Relaxed structures: RhPdZnGa

Films of RhPdZnGa with (110) faces were cut to different thicknesses. Each has the bulk's composition, and bare surfaces. The in-plane lattice was held at the bulk's, and all atoms relaxed.

RhPdZnGa (F-43m), relaxed in PBEsol:
{"group": "F-43m", "cell": {"a": 6.007}, "sites": [["Ga", "4d", 0.25, 0.25, 0.75], ["Pd", "4b", 0, 0, 0.5], ["Rh", "4a", 0, 0, 0], ["Zn", "4c", 0.25, 0.25, 0.25]]}

The (110) surface of RhPdZnGa (F-43m), 4.2 Å film, relaxed in r2SCAN:
8
Lattice="6.0317 0 0 0 4.2651 0 0 0 15.1239" pbc="T T F"
Zn 4.423 0 6.345
Ga 1.616 0 6.44
Pd 0.032 2.133 6.47
Rh 2.976 2.133 6.761
Rh 5.992 0 8.363
Pd 3.048 0 8.654
Ga 4.632 2.133 8.683
Zn 1.407 2.133 8.779

The (110) surface of RhPdZnGa (F-43m), 4.2 Å film, relaxed in PBEsol:
8
Lattice="6.0074 0 0 0 4.2479 0 0 0 15.1239" pbc="T T F"
Zn 4.413 0 6.337
Ga 1.6 0 6.432
Pd 0.033 2.124 6.493
Rh 2.965 2.124 6.759
Rh 5.968 0 8.365
Pd 3.037 0 8.631
Ga 4.604 2.124 8.692
Zn 1.41 2.124 8.787

The (110) surface of RhPdZnGa (F-43m), 8.5 Å film, relaxed in r2SCAN:
16
Lattice="6.0317 0 0 0 4.2651 0 0 0 19.3718" pbc="T T F"
Zn 4.498 0 6.33
Ga 1.564 0 6.39
Pd 0.023 2.133 6.571
Rh 3.006 2.133 6.63
Pd 3.008 0 8.647
Rh 6.013 0 8.6
Zn 1.505 2.133 8.648
Ga 4.511 2.133 8.634
Ga 1.495 0 10.738
Zn 4.521 0 10.724
Pd 6.024 2.133 10.725
Rh 2.998 2.133 10.771
Rh 6.021 0 12.742
Pd 3.038 0 12.8
Zn 1.482 2.133 13.041
Ga 4.58 2.133 12.982

The (110) surface of RhPdZnGa (F-43m), 8.5 Å film, relaxed in PBEsol:
16
Lattice="6.0074 0 0 0 4.2479 0 0 0 19.3718" pbc="T T F"
Zn 4.482 0 6.331
Ga 1.552 0 6.395
Pd 0.021 2.124 6.59
Rh 2.993 2.124 6.644
Pd 2.997 0 8.644
Rh 5.991 0 8.602
Ga 4.494 2.124 8.644
Zn 1.499 2.124 8.658
Ga 1.491 0 10.728
Zn 4.503 0 10.714
Pd 6.001 2.124 10.728
Rh 2.987 2.124 10.77
Rh 5.997 0 12.728
Pd 3.025 0 12.782
Zn 1.478 2.124 13.041
Ga 4.556 2.124 12.977

The (110) surface of RhPdZnGa (F-43m), 12.7 Å film, relaxed in r2SCAN:
24
Lattice="6.0317 0 0 0 4.2651 0 0 0 23.6197" pbc="T T F"
Zn 4.494 0 6.318
Ga 1.579 0 6.371
Pd 0.032 2.133 6.557
Rh 2.998 2.133 6.627
Rh 6.013 0 8.625
Zn 1.5 2.133 8.633
Ga 4.526 2.133 8.593
Pd 3.02 0 8.656
Ga 1.493 0 10.724
Zn 4.521 0 10.746
Pd 6.019 2.133 10.747
Rh 3.012 2.133 10.761
Pd 3.003 0 12.873
Rh 6.027 0 12.859
Zn 1.505 2.133 12.874
Ga 4.509 2.133 12.896
Ga 1.51 0 15.026
Zn 4.516 0 14.987
Pd 0.004 2.133 14.964
Rh 2.998 2.133 14.995
Rh 6.014 0 16.993
Pd 3.047 0 17.063
Ga 4.595 2.133 17.249
Zn 1.478 2.133 17.301

The (110) surface of RhPdZnGa (F-43m), 12.7 Å film, relaxed in PBEsol:
24
Lattice="6.0074 0 0 0 4.2479 0 0 0 23.6197" pbc="T T F"
Zn 4.478 0 6.331
Ga 1.565 0 6.389
Pd 0.03 2.124 6.584
Rh 2.986 2.124 6.648
Rh 5.99 0 8.637
Zn 1.494 2.124 8.65
Ga 4.508 2.124 8.611
Pd 3.008 0 8.663
Ga 1.489 0 10.727
Zn 4.503 0 10.748
Rh 3.001 2.124 10.766
Pd 5.995 2.124 10.754
Pd 2.991 0 12.865
Rh 6.005 0 12.854
Zn 1.5 2.124 12.872
Ga 4.493 2.124 12.893
Ga 1.504 0 15.008
Zn 4.498 0 14.97
Pd 0.005 2.124 14.957
Rh 2.987 2.124 14.983
Pd 3.034 0 17.036
Rh 5.989 0 16.971
Ga 4.569 2.124 17.231
Zn 1.475 2.124 17.289

The (110) surface of RhPdZnGa (F-43m), 17.0 Å film, relaxed in r2SCAN:
32
Lattice="6.0317 0 0 0 4.2651 0 0 0 27.8676" pbc="T T F"
Zn 4.5 0 6.305
Ga 1.581 0 6.361
Pd 0.036 2.133 6.549
Rh 3.002 2.133 6.614
Pd 3.024 0 8.645
Rh 6.017 0 8.623
Zn 1.505 2.133 8.623
Ga 4.528 2.133 8.581
Ga 1.495 0 10.716
Zn 4.523 0 10.736
Pd 6.022 2.133 10.741
Rh 3.013 2.133 10.764
Pd 3.006 0 12.871
Rh 6.022 0 12.879
Zn 1.496 2.133 12.863
Ga 4.517 2.133 12.867
Ga 1.502 0 15
Zn 4.512 0 15.004
Rh 3.006 2.133 14.989
Pd 6.021 2.133 14.996
Pd 3.006 0 17.127
Rh 6.029 0 17.104
Zn 1.507 2.133 17.132
Ga 4.511 2.133 17.151
Zn 4.521 0 19.244
Pd 0.008 2.133 19.222
Rh 3.001 2.133 19.244
Ga 1.512 0 19.286
Pd 3.052 0 21.318
Rh 6.018 0 21.253
Ga 4.597 2.133 21.507
Zn 1.484 2.133 21.563

The (110) surface of RhPdZnGa (F-43m), 17.0 Å film, relaxed in PBEsol:
32
Lattice="6.0074 0 0 0 4.2479 0 0 0 27.8676" pbc="T T F"
Zn 4.484 0 6.328
Ga 1.567 0 6.388
Pd 0.034 2.124 6.585
Rh 2.989 2.124 6.645
Rh 5.994 0 8.644
Zn 1.499 2.124 8.649
Ga 4.51 2.124 8.609
Pd 3.012 0 8.662
Ga 1.491 0 10.729
Zn 4.505 0 10.747
Rh 3.002 2.124 10.777
Pd 5.998 2.124 10.756
Pd 2.994 0 12.874
Rh 5.999 0 12.882
Zn 1.491 2.124 12.87
Ga 4.5 2.124 12.873
Ga 1.496 0 14.994
Zn 4.495 0 14.998
Rh 2.995 2.124 14.986
Pd 5.998 2.124 14.994
Pd 2.994 0 17.111
Rh 6.005 0 17.091
Zn 1.501 2.124 17.12
Ga 4.494 2.124 17.139
Zn 4.503 0 19.218
Pd 0.008 2.124 19.206
Rh 2.99 2.124 19.224
Ga 1.506 0 19.259
Rh 5.993 0 21.222
Pd 3.037 0 21.282
Zn 1.48 2.124 21.539
Ga 4.57 2.124 21.479
